Relaxed structures: Sr2CoAuN

One point defect at a time was put into Sr2CoAuN: Co vacancy; Au-on-Sr antisite; Co-on-Au antisite. The perfect cell has 30 atoms. Its lattice was held, and the atoms relaxed.

A neutral Co vacancy in Sr2CoAuN (P4/mmm), 30-atom cell, spin-polarized, relaxed in r2SCAN (doubtful):
{"group": "I4/mmm", "cell": {"a": 7.639, "c": 21.132}, "sites": [["Au", "4c", 0, 0.5, 0], ["Au", "8g", 0, 0.5, 0.1665], ["Co", "2b", 0, 0, 0.5], ["Co", "4e", 0, 0, 0.1711], ["Co", "4e", 0, 0, 0.336], ["N", "4e", 0, 0, 0.0908], ["N", "4e", 0, 0, 0.2545], ["N", "4e", 0, 0, 0.4182], ["Sr", "8f", 0.25, 0.25, 0.25], ["Sr", "16m", 0.2444, 0.2444, 0.0833]]}

A neutral Co vacancy in Sr2CoAuN (P4/mmm), 30-atom cell, spin-polarized, relaxed in PBEsol:
{"group": "I4/mmm", "cell": {"a": 7.546, "c": 21.03}, "sites": [["Au", "4c", 0, 0.5, 0], ["Au", "8g", 0, 0.5, 0.1663], ["Co", "2b", 0, 0, 0.5], ["Co", "4e", 0, 0, 0.1724], ["Co", "4e", 0, 0, 0.3361], ["N", "4e", 0, 0, 0.0925], ["N", "4e", 0, 0, 0.2549], ["N", "4e", 0, 0, 0.4181], ["Sr", "8f", 0.25, 0.25, 0.25], ["Sr", "16m", 0.2466, 0.2466, 0.0837]]}

A neutral Au-on-Sr antisite in Sr2CoAuN (P4/mmm), 30-atom cell, relaxed in r2SCAN:
{"group": "Fmmm", "cell": {"a": 10.803, "b": 10.803, "c": 21.132}, "sites": [["Au", "4a", 0, 0, 0], ["Au", "8c", 0, 0.25, 0.25], ["Au", "16m", 0, 0.238, 0.0755], ["Co", "8d", 0.25, 0, 0.25], ["Co", "16n", 0.2488, 0, 0.0824], ["N", "8g", 0.243, 0, 0.5], ["N", "16n", 0.2488, 0, 0.1666], ["Sr", "4b", 0, 0, 0.5], ["Sr", "8e", 0.25, 0.25, 0], ["Sr", "8i", 0, 0, 0.1595], ["Sr", "8i", 0, 0, 0.3353], ["Sr", "16j", 0.25, 0.25, 0.166]]}

A neutral Au-on-Sr antisite in Sr2CoAuN (P4/mmm), 30-atom cell, relaxed in PBEsol:
{"group": "Fmmm", "cell": {"a": 10.672, "b": 10.672, "c": 21.03}, "sites": [["Au", "4a", 0, 0, 0], ["Au", "8c", 0, 0.25, 0.25], ["Au", "16m", 0, 0.2346, 0.0749], ["Co", "8d", 0.25, 0, 0.25], ["Co", "16n", 0.2424, 0, 0.0825], ["N", "8g", 0.2489, 0, 0.5], ["N", "16n", 0.2477, 0, 0.1667], ["Sr", "4b", 0, 0, 0.5], ["Sr", "8e", 0.25, 0.25, 0], ["Sr", "8i", 0, 0, 0.1621], ["Sr", "8i", 0, 0, 0.3364], ["Sr", "16j", 0.25, 0.25, 0.1658]]}

A neutral Co-on-Au antisite in Sr2CoAuN (P4/mmm), 30-atom cell, spin-polarized, relaxed in r2SCAN (doubtful):
{"group": "I4/mmm", "cell": {"a": 7.639, "c": 21.132}, "sites": [["Au", "2b", 0, 0, 0.5], ["Au", "4e", 0, 0, 0.1633], ["Au", "4e", 0, 0, 0.3331], ["Co", "2a", 0, 0, 0], ["Co", "4c", 0, 0.5, 0], ["Co", "8g", 0, 0.5, 0.1658], ["N", "4d", 0, 0.5, 0.25], ["N", "8g", 0, 0.5, 0.0829], ["Sr", "8f", 0.25, 0.25, 0.25], ["Sr", "16m", 0.2494, 0.2494, 0.4165]]}

A neutral Co-on-Au antisite in Sr2CoAuN (P4/mmm), 30-atom cell, spin-polarized, relaxed in PBEsol:
{"group": "I4/mmm", "cell": {"a": 7.546, "c": 21.03}, "sites": [["Au", "2b", 0, 0, 0.5], ["Au", "4e", 0, 0, 0.1638], ["Au", "4e", 0, 0, 0.3342], ["Co", "2a", 0, 0, 0], ["Co", "4c", 0, 0.5, 0], ["Co", "8g", 0, 0.5, 0.1666], ["N", "4d", 0, 0.5, 0.25], ["N", "8g", 0, 0.5, 0.0834], ["Sr", "8f", 0.25, 0.25, 0.25], ["Sr", "16m", 0.2483, 0.2483, 0.0825]]}
